MgZnAl4O8 (Cm)

The starting structure is that of InGaZnO4 (R3m), with half of the Zn replaced by Mg and Ga replaced by Al and In replaced by Al in one ordered arrangement.

Method
We optimised the atoms and lattice with plane-wave r2SCAN in VASP, keeping the symmetry. For comparison we relaxed it with PBE (VASP) and the machine-learned potential SevenNet-l3i5.

Computing times, on virtual CPUs of a shared server
Method | k-points | One run
r2SCAN (VASP) | 9×5×9 | not given
r2SCAN (GPAW) | 9×5×9 | 28 min on 8 CPUs
PBE (VASP) | 9×5×9 | not given
SCAN (VASP) | 9×5×9 | not given
SevenNet-l3i5 | n/a | 1.8 s on 1 CPU
One run is the wall time to compute the 14-atom cell from scratch, at fixed geometry with those k-points, plus any analysis of its bands, orbitals and charges, which differs between methods.

Structure
data_MgZnAl4O8
_symmetry_space_group_name_H-M 'Cm'
_symmetry_Int_Tables_number 8
_cell_length_a 16.928
_cell_length_b 3.059
_cell_length_c 5.285
_cell_angle_alpha 90
_cell_angle_beta 96.03
_cell_angle_gamma 90
loop_
_atom_site_label
_atom_site_fract_x
_atom_site_fract_y
_atom_site_fract_z
O1 0.4508 0 0.1508
O2 0.0617 0 0.3528
O3 0.1764 0 0.0586
O4 0.29 0 0.4295
O5 0.9526 0 0.6505
O6 0.5619 0 0.8549
O7 0.675 0 0.5577
O8 0.7903 0 0.9315
Mg1 0.334 0 0.1104
Al1 0.1773 0 0.3928
Al2 0.0077 0 0.0036
Al3 0.6776 0 0.892
Al4 0.508 0 0.5013
Zn1 0.8368 0 0.6136

Properties
Band gap (eV): r2SCAN gives 4.08, PBE gives 3.26
Formation energy (eV/atom): r2SCAN gives −2.971, PBE gives −2.661, SevenNet-l3i5 gives −2.657
Volume per atom (Å³): r2SCAN gives 9.72, PBE gives 10.05, SevenNet-l3i5 gives 10.05
Bulk modulus (GPa): SevenNet-l3i5 gives 185
Harmonic-mean electron mass (m_e): r2SCAN gives 0.382, PBE gives 0.344

In r2SCAN the gap is nearly direct; the valence edge is mainly O p and Zn d; the conduction edge is mainly O s and Al s.

Stability
At 0 K, SevenNet-l3i5 finds no imaginary vibration in a supercell of 56 atoms.